Relaxed structures: KNa2SbCl6

In KNa2SbCl6, one Na atom in 8 (site 1 of 2) was replaced by Sr or Pb. All runs used one cell of 40 atoms, in which the atoms and the lattice relaxed.

KNa2SbCl6 (R3), relaxed in r2SCAN:
{"group": "R3", "cell": {"a": 7.177, "c": 19.096}, "sites": [["Cl", "9b", 0.0037, 0.324, 0.1141], ["Cl", "9b", 0.0781, 0.7104, 0.2711], ["K", "3a", 0, 0, 0.9993], ["Na", "3a", 0, 0, 0.1977], ["Na", "3a", 0, 0, 0.7164], ["Sb", "3a", 0, 0, 0.5174]]}

Sr substituting for Na (site 1 of 2) in KNa2SbCl6 (R3), 1 in 8, spin-polarized, relaxed in PBEsol:
{"group": "R3", "cell": {"a": 14.433, "c": 19.082}, "sites": [["Cl", "9b", 0.0114, 0.3585, 0.8884], ["Cl", "9b", 0.0309, 0.1886, 0.7269], ["Cl", "9b", 0.0484, 0.6912, 0.7287], ["Cl", "9b", 0.1364, 0.4643, 0.7232], ["Cl", "9b", 0.1466, 0.0181, 0.3976], ["Cl", "9b", 0.162, 0.1523, 0.8867], ["Cl", "9b", 0.1652, 0.6688, 0.8856], ["Cl", "9b", 0.1685, 0.6707, 0.2199], ["K", "3a", 0, 0, 0.0059], ["K", "9b", 0.0044, 0.5118, 0.0015], ["Na", "3a", 0, 0, 0.2878], ["Na", "9b", 0.1568, 0.3347, 0.6163], ["Na", "9b", 0.162, 0.8271, 0.1325], ["Sb", "3a", 0, 0, 0.4856], ["Sb", "9b", 0.1655, 0.3439, 0.818], ["Sr", "3a", 0, 0, 0.7986]]}

Sr substituting for Na (site 1 of 2) in KNa2SbCl6 (R3), 1 in 8, spin-polarized, relaxed in r2SCAN:
{"group": "R3", "cell": {"a": 14.525, "c": 19.101}, "sites": [["Cl", "9b", 0.0119, 0.3614, 0.8894], ["Cl", "9b", 0.0314, 0.1901, 0.7252], ["Cl", "9b", 0.0523, 0.6911, 0.7286], ["Cl", "9b", 0.1357, 0.4658, 0.724], ["Cl", "9b", 0.1465, 0.0191, 0.3983], ["Cl", "9b", 0.1649, 0.6686, 0.2192], ["Cl", "9b", 0.1663, 0.1477, 0.8849], ["Cl", "9b", 0.1682, 0.6705, 0.8856], ["K", "3a", 0, 0, 0.0035], ["K", "9b", 0.0048, 0.5148, 0.0031], ["Na", "3a", 0, 0, 0.2884], ["Na", "9b", 0.1536, 0.3337, 0.6164], ["Na", "9b", 0.1611, 0.8261, 0.1339], ["Sb", "3a", 0, 0, 0.4857], ["Sb", "9b", 0.1655, 0.3458, 0.8178], ["Sr", "3a", 0, 0, 0.7966]]}

Pb substituting for Na (site 1 of 2) in KNa2SbCl6 (R3), 1 in 8, spin-polarized, relaxed in PBEsol:
{"group": "R3", "cell": {"a": 14.578, "c": 18.649}, "sites": [["Cl", "9b", 0.0043, 0.3195, 0.2252], ["Cl", "9b", 0.0076, 0.8381, 0.2198], ["Cl", "9b", 0.036, 0.1999, 0.7267], ["Cl", "9b", 0.0477, 0.6856, 0.7265], ["Cl", "9b", 0.1445, 0.0157, 0.4011], ["Cl", "9b", 0.1555, 0.4756, 0.7313], ["Cl", "9b", 0.1646, 0.1632, 0.8764], ["Cl", "9b", 0.1664, 0.6727, 0.2214], ["K", "3a", 0, 0, 0.9904], ["K", "9b", 0.0047, 0.511, 0.0046], ["Na", "3a", 0, 0, 0.2884], ["Na", "9b", 0.1624, 0.337, 0.6141], ["Na", "9b", 0.1662, 0.3334, 0.1344], ["Pb", "3a", 0, 0, 0.7823], ["Sb", "3a", 0, 0, 0.4906], ["Sb", "9b", 0.1729, 0.8265, 0.8191]]}
